Relaxed structures: Li2NaAs

In Li2NaAs, every Na atom was replaced by Cu or Au. Each began in the structure of Li2NaAs, and the atoms and the lattice relaxed within its symmetry.

Li2NaAs (Fm-3m), relaxed in PW91 (VASP):
{"group": "Fm-3m", "cell": {"a": 6.445}, "sites": [["As", "4a", 0, 0, 0], ["Li", "8c", 0.25, 0.25, 0.25], ["Na", "4b", 0, 0, 0.5]]}

Li2NaAs (Fm-3m), relaxed in r2SCAN+D3(BJ) (GPAW):
{"group": "Fm-3m", "cell": {"a": 6.33}, "sites": [["As", "4a", 0, 0, 0], ["Li", "8c", 0.25, 0.25, 0.25], ["Na", "4b", 0, 0, 0.5]]}

Li2NaAs (Fm-3m), relaxed in PBE+D4 (CP2K):
{"group": "Fm-3m", "cell": {"a": 6.389}, "sites": [["As", "4a", 0, 0, 0], ["Li", "8c", 0.25, 0.25, 0.25], ["Na", "4b", 0, 0, 0.5]]}

Li2CuAs (Fm-3m), unstable to distortion according to a learned potential, relaxed in LDA (Quantum ESPRESSO):
{"group": "Fm-3m", "cell": {"a": 5.83}, "sites": [["As", "4a", 0, 0, 0], ["Cu", "4b", 0, 0, 0.5], ["Li", "8c", 0.25, 0.25, 0.25]]}

Li2CuAs (Fm-3m), unstable to distortion according to a learned potential, relaxed in PW91 (VASP):
{"group": "Fm-3m", "cell": {"a": 6.032}, "sites": [["As", "4a", 0, 0, 0], ["Cu", "4b", 0, 0, 0.5], ["Li", "8c", 0.25, 0.25, 0.25]]}

Li2CuAs (Fm-3m), unstable to distortion according to a learned potential, relaxed in r2SCAN+D3(BJ) (GPAW):
{"group": "Fm-3m", "cell": {"a": 5.914}, "sites": [["As", "4a", 0, 0, 0], ["Cu", "4b", 0, 0, 0.5], ["Li", "8c", 0.25, 0.25, 0.25]]}

Li2CuAs (Fm-3m), unstable to distortion according to a learned potential, relaxed in PBE+D4 (CP2K):
{"group": "Fm-3m", "cell": {"a": 5.935}, "sites": [["As", "4a", 0, 0, 0], ["Cu", "4b", 0, 0, 0.5], ["Li", "8c", 0.25, 0.25, 0.25]]}

Li2AuAs (Fm-3m), unstable to distortion according to a learned potential, relaxed in PW91 (VASP):
{"group": "Fm-3m", "cell": {"a": 6.264}, "sites": [["As", "4a", 0, 0, 0], ["Au", "4b", 0, 0, 0.5], ["Li", "8c", 0.25, 0.25, 0.25]]}

Li2AuAs (Fm-3m), unstable to distortion according to a learned potential, relaxed in r2SCAN+D3(BJ) (GPAW):
{"group": "Fm-3m", "cell": {"a": 6.158}, "sites": [["As", "4a", 0, 0, 0], ["Au", "4b", 0, 0, 0.5], ["Li", "8c", 0.25, 0.25, 0.25]]}

Li2AuAs (Fm-3m), unstable to distortion according to a learned potential, relaxed in PBE+D4 (CP2K):
{"group": "Fm-3m", "cell": {"a": 6.158}, "sites": [["As", "4a", 0, 0, 0], ["Au", "4b", 0, 0, 0.5], ["Li", "8c", 0.25, 0.25, 0.25]]}

Li2CuAs (Fm-3m), held on the lattice of Li2NaAs, relaxed in LDA (Quantum ESPRESSO):
{"group": "Fm-3m", "cell": {"a": 6.27}, "sites": [["As", "4a", 0, 0, 0], ["Cu", "4b", 0, 0, 0.5], ["Li", "8c", 0.25, 0.25, 0.25]]}

Li2CuAs (Fm-3m), held on the lattice of Li2NaAs, relaxed in PW91 (VASP):
{"group": "Fm-3m", "cell": {"a": 6.445}, "sites": [["As", "4a", 0, 0, 0], ["Cu", "4b", 0, 0, 0.5], ["Li", "8c", 0.25, 0.25, 0.25]]}

Li2CuAs (Fm-3m), held on the lattice of Li2NaAs, relaxed in r2SCAN+D3(BJ) (GPAW):
{"group": "Fm-3m", "cell": {"a": 6.33}, "sites": [["As", "4a", 0, 0, 0], ["Cu", "4b", 0, 0, 0.5], ["Li", "8c", 0.25, 0.25, 0.25]]}

Li2CuAs (Fm-3m), held on the lattice of Li2NaAs, relaxed in PBE+D4 (CP2K):
{"group": "Fm-3m", "cell": {"a": 6.389}, "sites": [["As", "4a", 0, 0, 0], ["Cu", "4b", 0, 0, 0.5], ["Li", "8c", 0.25, 0.25, 0.25]]}
